Relaxed structures: Na2PbO2

Films of Na2PbO2 with (010) faces were cut to different thicknesses. Each has the bulk's composition, and bare surfaces. Indices refer to the conventional cell of the ordered crystal (P212121). The in-plane lattice was held at the bulk's, and all atoms relaxed.

The (010) surface of Na2PbO2 (P212121), 6.8 Å film, relaxed in PBEsol:
20
Lattice="9.8234 0 0 0 5.0298 0 0 0 18.3699" pbc="T T F"
Pb 9.425 4.206 4.665
O 8.959 2.244 5.363
O 0.759 4.536 6.43
Na 3.146 3.655 6.631
Pb 0.725 1.794 6.873
Na 7.258 2.57 7.047
O 5.129 3.255 7.504
Na 5.003 0.671 7.948
O 9.057 1.79 8.356
Na 9.481 4.396 8.697
Na 4.569 3.149 9.673
O 4.145 0.725 10.013
Na 0.091 1.844 10.422
O 0.217 4.29 10.866
Na 2.346 4.975 11.323
Pb 5.637 0.721 11.497
Na 8.057 3.89 11.739
O 5.67 3.009 11.939
O 4.047 0.271 13.007
Pb 4.513 3.339 13.705

The (010) surface of Na2PbO2 (P212121), 10.1 Å film, relaxed in PBEsol:
30
Lattice="9.8234 0 0 0 5.0298 0 0 0 21.7461" pbc="T T F"
Pb 8.438 3.741 6
Na 6.386 0.948 6.557
O 6.414 3.701 6.815
O 8.546 1.723 6.929
Na 2.068 4.952 7.122
O 0.055 4.179 7.789
Na 4.5 3.078 8.005
Pb 0.383 2.071 8.295
O 3.883 0.307 8.376
Na 7.295 2.766 8.666
Pb 5.568 0.321 9.757
Na 9.189 4.75 9.979
O 8.96 2.222 10.061
Na 2.502 0.057 10.18
O 5.498 3.085 10.156
O 4.326 0.571 11.59
Na 7.321 2.572 11.566
O 0.863 4.737 11.685
Na 0.635 2.235 11.767
Pb 4.255 2.836 11.989
Na 2.528 0.251 13.08
O 5.941 2.822 13.371
Pb 9.44 4.586 13.451
Na 5.323 0.564 13.742
O 9.768 1.664 13.957
Na 7.755 2.437 14.624
O 1.278 4.238 14.817
O 3.41 1.187 14.932
Na 3.437 3.463 15.189
Pb 1.386 1.226 15.746

The (010) surface of Na2PbO2 (P212121), 13.5 Å film, relaxed in PBEsol:
40
Lattice="9.8234 0 0 0 5.0298 0 0 0 25.1223" pbc="T T F"
Pb 8.44 3.71 5.988
Na 6.411 0.914 6.583
O 6.43 3.655 6.833
O 8.568 1.702 6.932
Na 2.149 4.903 7.144
O 0.103 4.171 7.745
Na 4.53 2.978 8.045
Pb 0.447 2.067 8.233
O 3.941 0.233 8.422
Na 7.358 2.758 8.7
Pb 5.64 0.214 9.778
Na 9.268 4.773 9.948
O 9.077 2.248 10.03
O 5.548 2.51 10.14
Na 2.536 0.132 10.249
O 4.369 4.993 11.577
Na 0.764 2.4 11.694
Na 7.497 2.406 11.716
O 0.926 4.894 11.81
Pb 4.234 2.689 11.879
Pb 9.146 4.856 13.243
O 5.837 2.65 13.312
Na 2.585 0.109 13.406
Na 5.676 0.115 13.428
O 9.28 2.552 13.545
Na 7.448 2.383 14.873
O 0.636 0.005 14.982
O 4.165 0.267 15.093
Na 4.356 2.771 15.174
Pb 0.728 2.301 15.345
Na 2.447 4.787 16.422
O 8.852 2.282 16.701
Pb 5.359 0.448 16.889
Na 9.441 4.567 17.077
O 5.015 3.374 17.377
Na 7.061 2.641 17.978
O 3.656 0.813 18.191
O 1.518 3.889 18.29
Na 1.5 1.601 18.539
Pb 3.528 3.835 19.134
